Relaxed structures: Pt3PdGe2Si2

In Pt3PdGe2Si2, one Si atom in 8 (8-fold site) was replaced by Al or Ga. All runs used one cell of 32 atoms, in which the atoms and the lattice relaxed.

Pt3PdGe2Si2 (Pm), relaxed in PBEsol:
{"group": "Pm", "cell": {"a": 5.727, "b": 3.585, "c": 6.029, "beta": 90.04}, "sites": [["Ge", "1a", 0.6866, 0, 0.9165], ["Ge", "1b", 0.8137, 0.5, 0.4169], ["Pd", "1a", 0.0104, 0, 0.1927], ["Pt", "1a", 0.4873, 0, 0.3045], ["Pt", "1b", 0.0108, 0.5, 0.8113], ["Pt", "1b", 0.4875, 0.5, 0.69], ["Si", "1a", 0.1832, 0, 0.5854], ["Si", "1b", 0.3204, 0.5, 0.0825]]}

Al substituting for Si (8-fold site) in Pt3PdGe2Si2 (Pm), 1 in 8, relaxed in PBEsol:
32
Lattice="-5.6946 0 6.0488 5.6824 0 6.0372 -5.6885 7.2057 0.0058" pbc="T T T"
Pt -2.905 1.801 1.92
Pt -2.908 5.384 1.862
Si -4.642 3.592 2.494
Si -4.646 7.203 2.52
Ge -6.729 5.406 3.516
Ge -1.041 5.402 3.51
Ge -1.035 1.801 3.554
Pt -2.917 3.606 4.213
Pt -2.892 7.136 4.171
Pt -8.605 7.202 4.218
Pd -5.633 3.601 4.892
Pd 0.04 3.627 4.887
Pd -5.649 7.181 4.892
Si -3.878 1.801 5.54
Al 1.822 1.801 5.512
Si -3.878 5.408 5.546
Ge 3.872 0.026 6.528
Ge -7.505 3.577 6.539
Ge -1.796 3.606 6.556
Ge -7.485 7.203 6.562
Pt -5.631 1.801 7.196
Pt 0.01 1.801 7.222
Pt -5.64 5.393 7.186
Pt 0.048 5.415 7.18
Pt -2.924 1.801 7.926
Pt -2.914 5.424 7.905
Si 1.04 0.011 8.531
Si -4.652 3.606 8.563
Ge -1.095 1.801 9.602
Pt -2.898 3.673 10.214
Pd 0.049 0.002 10.929
Si -3.884 5.4 11.589

Ga substituting for Si (8-fold site) in Pt3PdGe2Si2 (Pm), 1 in 8, relaxed in PBEsol:
32
Lattice="-5.6944 0 6.0556 5.6838 0 6.0456 -5.6891 7.2024 0.005" pbc="T T T"
Pt -2.894 1.801 1.938
Pt -2.908 5.375 1.862
Si -4.64 3.59 2.502
Si -4.643 7.199 2.519
Ge -6.733 5.4 3.518
Ge -1.044 5.404 3.513
Ge -1.033 1.801 3.562
Pt -2.92 3.603 4.221
Pt -2.882 7.128 4.165
Pt -8.609 7.201 4.226
Pd -5.637 3.597 4.899
Pd 0.037 3.641 4.885
Pd -5.652 7.163 4.89
Ga 1.797 1.801 5.51
Si -3.877 1.801 5.552
Si -3.875 5.406 5.552
Ge 3.875 0.029 6.538
Ge -7.504 3.572 6.548
Ge -1.795 3.609 6.562
Ge -7.484 7.194 6.567
Pt -5.633 1.801 7.206
Pt -5.638 5.393 7.195
Pt 0.051 5.41 7.19
Pt 0.006 1.801 7.253
Pt -2.922 1.801 7.93
Pt -2.914 5.429 7.913
Si 1.044 0.012 8.547
Si -4.648 3.605 8.57
Ge -1.092 1.801 9.609
Pt -2.887 3.676 10.216
Pd 0.047 0.004 10.945
Si -3.88 5.397 11.602
